Crystal record: TaMoN2 (R-3m)

TaMoN2 was built from ZrMoN2 (R-3m; itself made from NbN by substitution) by replacing Zr by Nb, then replacing Nb by Ta.

How was it computed?
The DFT code relaxed the cell in PBE, with the DFT code's soft PAW datasets, plane waves to 420 eV, Gaussian smearing of 0.1 eV. A copy was also relaxed with the machine-learned potential PET-OMat-S and r2SCAN.

Computing times, on virtual CPUs of a shared Intel Xeon (Granite Rapids) server
Method | k-points | One run
PBE | 14×14×14 | 39 s on 1 CPU
r2SCAN | 14×14×14 | 55 s on 1 CPU
PET-OMat-S | n/a | under 1 s on 1 CPU
One run is the wall time to compute the 4-atom cell from scratch, at fixed geometry with those k-points, plus any analysis of its bands, orbitals and charges, which differs between methods.

A machine-learned potential finds that this structure, once disturbed, distorts and gains at least 145 meV per atom. The density of states is a broadened average over interpolated bands, and can be 20% or more from the value at the Fermi level itself. PBE: This metal's phonons change too much with the k-mesh or smearing to give. The Fermi velocity is from interpolated bands, which at times puts it 10 to 20% too low.

Where are the atoms?
data_TaMoN2
_symmetry_space_group_name_H-M 'R-3m'
_symmetry_Int_Tables_number 166
_cell_length_a 3.148
_cell_length_b 3.148
_cell_length_c 14.715
_cell_angle_alpha 90
_cell_angle_beta 90
_cell_angle_gamma 120
loop_
_atom_site_label
_atom_site_fract_x
_atom_site_fract_y
_atom_site_fract_z
N1 0 0 0.2476
Ta1 0 0 0.5
Mo1 0 0 0

What does the calculation predict?
Property | Method and value
Formation energy (eV/atom) | PBE gives −0.434, PET-OMat-S gives −0.542, r2SCAN gives −0.554
Volume per atom (Å³) | PBE gives 10.53, PET-OMat-S gives 10.48, r2SCAN gives 10.42
Density of states at E_F (states/eV per atom) | PBE gives 0.67, r2SCAN gives 0.64
Mean Fermi velocity (10⁵ m/s) | PBE gives 5.5, r2SCAN gives 5.5

It has no band gap in PBE, and the states at the Fermi level are mainly Mo d and Ta d.

What is known of its stability?
At 0 K, PBE finds it unstable, with imaginary vibration at the zone centre (down to 89i cm⁻¹).